Crystal record: SnC11 (P-6m2)

SnC11 was derived from SiC11 (P-6m2; itself made from C by substitution) by replacing Si by Sn.

Method
Structure relaxed by rev-vdW-DF2 in the program VASP.

Computing times, on virtual CPUs of a shared server
Method | k-points | One run
rev-vdW-DF2 (VASP) | 15×15×2 | 2.5 min on 2 CPUs
r2SCAN+rVV10 (VASP) | 15×15×2 | 24 min on 2 CPUs
One run is the wall time to compute the 12-atom cell from scratch, at fixed geometry with those k-points, plus any analysis of its bands, orbitals and charges, which differs between methods.

A machine-learned potential finds that this structure, once disturbed, distorts and gains at least 1654 meV per atom. The density of states is a broadened average over interpolated bands, and can be 20% or more from the value at the Fermi level itself. The formation energy's elemental references include diamond-cubic C.

Structure
The crystal is hexagonal (P-6m2). Its primitive cell in JSON:
{"lattice_angstrom": [[2.7819, 0.0, 0.0], [-1.391, 2.4092, 0.0], [0.0, 0.0, 20.1641]], "species": ["C", "C", "C", "C", "C", "C", "C", "C", "C", "C", "C", "Sn"], "fractional": [[0.0, 0.0, 0.8303], [0.0, 0.0, 0.0], [0.3333, 0.6667, 0.8306], [0.0, 0.0, 0.1697], [0.0, 0.0, 0.3336], [0.3333, 0.6667, 0.1694], [0.6667, 0.3333, 0.3336], [0.0, 0.0, 0.5], [0.0, 0.0, 0.6664], [0.3333, 0.6667, 0.5], [0.6667, 0.3333, 0.6664], [0.6667, 0.3333, 0.0]]}

Properties
Property | rev-vdW-DF2
Formation energy (eV/atom) | 1.874
Volume per atom (Å³) | 11.26
Density of states within 0.4 eV of E_F (states/eV per atom) | 0.08

It has no band gap in rev-vdW-DF2, and the states at the Fermi level are mainly C p.

Stability
In rev-vdW-DF2 it is unstable against its elements.